Relaxed structures: CaZnO2

The amount of Cl in CaZnO2 was varied, by putting it in place of one O atom (site 6 of 6) in cells of 48 and 12 atoms. In each cell the atoms and the lattice relaxed.

Cl substituting for O (site 6 of 6) in CaZnO2 (P3m1), 4.17% Cl, spin-polarized, relaxed in PBEsol:
{"group": "P3m1", "cell": {"a": 7.058, "c": 16.405}, "sites": [["Ca", "1a", 0, 0, 0.0155], ["Ca", "1b", "1/3", "2/3", 0.4947], ["Ca", "1b", "1/3", "2/3", 0.8255], ["Ca", "3d", 0.0036, 0.5018, 0.011], ["Ca", "3d", 0.3321, 0.166, 0.8259], ["Ca", "3d", 0.3362, 0.1681, 0.5028], ["Cl", "1a", 0, 0, 0.2055], ["O", "1a", 0, 0, 0.5398], ["O", "1a", 0, 0, 0.8786], ["O", "1b", "1/3", "2/3", 0.0604], ["O", "1b", "1/3", "2/3", 0.3537], ["O", "1b", "1/3", "2/3", 0.6898], ["O", "3d", 0.0002, 0.5001, 0.8751], ["O", "3d", 0.0053, 0.5026, 0.5416], ["O", "3d", 0.3324, 0.1662, 0.6881], ["O", "3d", 0.3329, 0.1664, 0.3622], ["O", "3d", 0.3389, 0.1694, 0.0566], ["O", "3d", 0.5006, 0.0013, 0.2084], ["Zn", "1a", 0, 0, 0.3509], ["Zn", "1a", 0, 0, 0.6587], ["Zn", "1b", "1/3", "2/3", 0.1795], ["Zn", "3d", 0.0032, 0.5016, 0.6595], ["Zn", "3d", 0.3874, 0.1937, 0.173], ["Zn", "3d", 0.5005, 0.001, 0.3308]]}

Cl substituting for O (site 6 of 6) in CaZnO2 (P3m1), 16.7% Cl, relaxed in PBEsol:
12
Lattice="3.5779 0 0 -1.7889 -3.0985 0 0 0 -17.6774" pbc="T T T"
Ca 0 -2.066 -17.43
O 0 -2.066 -15.242
Ca 0 0 -14.388
O 0 0 -12.156
Zn 0 -2.066 -11.736
O 0 -2.066 -9.786
Ca 0 0 -9.235
O 0 0 -6.878
Zn 0 -2.066 -6.646
Cl 0 -2.066 -3.789
Zn 0 0 -2.453
O 0 0 -0.557
